Computed properties of Cu2BiSbS4 (P21/m)

The starting structure is that of CuSbS2 (Pnma), with half of the Sb replaced by Bi in one ordered arrangement.

VASP relaxed the cell in PBE, with PBE PAW potentials (S, Cu, Sb, Bi_d), a 500 eV cutoff, Gaussian smearing of 0.02 eV. That geometry also served for the hybrid PBE0 (VASP). A copy was also relaxed with the machine-learned potential PET-OMat-S+D3(BJ).

Computing times, on virtual CPUs of a shared server
Method | k-points | One run
PBE (VASP) | 4×6×2 | 2.3 min on 8 CPUs
r2SCAN+rVV10 (VASP) | 4×6×2 | 13 min on 8 CPUs
PBE0 (VASP) | 2×4×1 | 9.1 min on 6 CPUs
PET-OMat-S+D3(BJ) | n/a | under 1 s on 1 CPU
One run is the wall time to compute the 16-atom cell from scratch, at fixed geometry with those k-points, plus any analysis of its bands, orbitals and charges, which differs between methods.

The PBE0 k-mesh misses a band edge, which was reached by a step of 0.23 eV along the PBE bands. Spin-orbit coupling is left out of the properties listed below, though the crystal holds Bi. The formation energy's elemental references include the S8 molecule.

Property | PBE | PBE0 | PET-OMat-S+D3(BJ)
Band gap (eV) | 0.54 | 2.06 | n/a
Formation energy (eV/atom) | −0.263 | n/a | −0.347
Volume per atom (Å³) | 21.91 | n/a | 20.66
Bulk modulus (GPa) | n/a | n/a | 62

In PBE the gap is indirect; the valence edge is mainly Cu d and S p.

A sample of this composition has been made, with a cell that fits Pnma (Razmara et al., 1997).

At 0 K, PET-OMat-S+D3(BJ) finds no imaginary vibration in a supercell of 64 atoms.

data_Cu2BiSbS4
_symmetry_space_group_name_H-M 'P21/m'
_symmetry_Int_Tables_number 11
_cell_length_a 6.209
_cell_length_b 3.896
_cell_length_c 14.494
_cell_angle_alpha 90
_cell_angle_beta 90.18
_cell_angle_gamma 90
loop_
_atom_site_label
_atom_site_fract_x
_atom_site_fract_y
_atom_site_fract_z
S1 0.6295 0.75 0.0958
S2 0.1448 0.75 0.4006
S3 0.1282 0.25 0.1755
S4 0.6286 0.25 0.317
Cu1 0.2595 0.25 0.3256
Cu2 0.7576 0.25 0.1674
Sb1 0.236 0.75 0.0625
Bi1 0.264 0.25 0.5638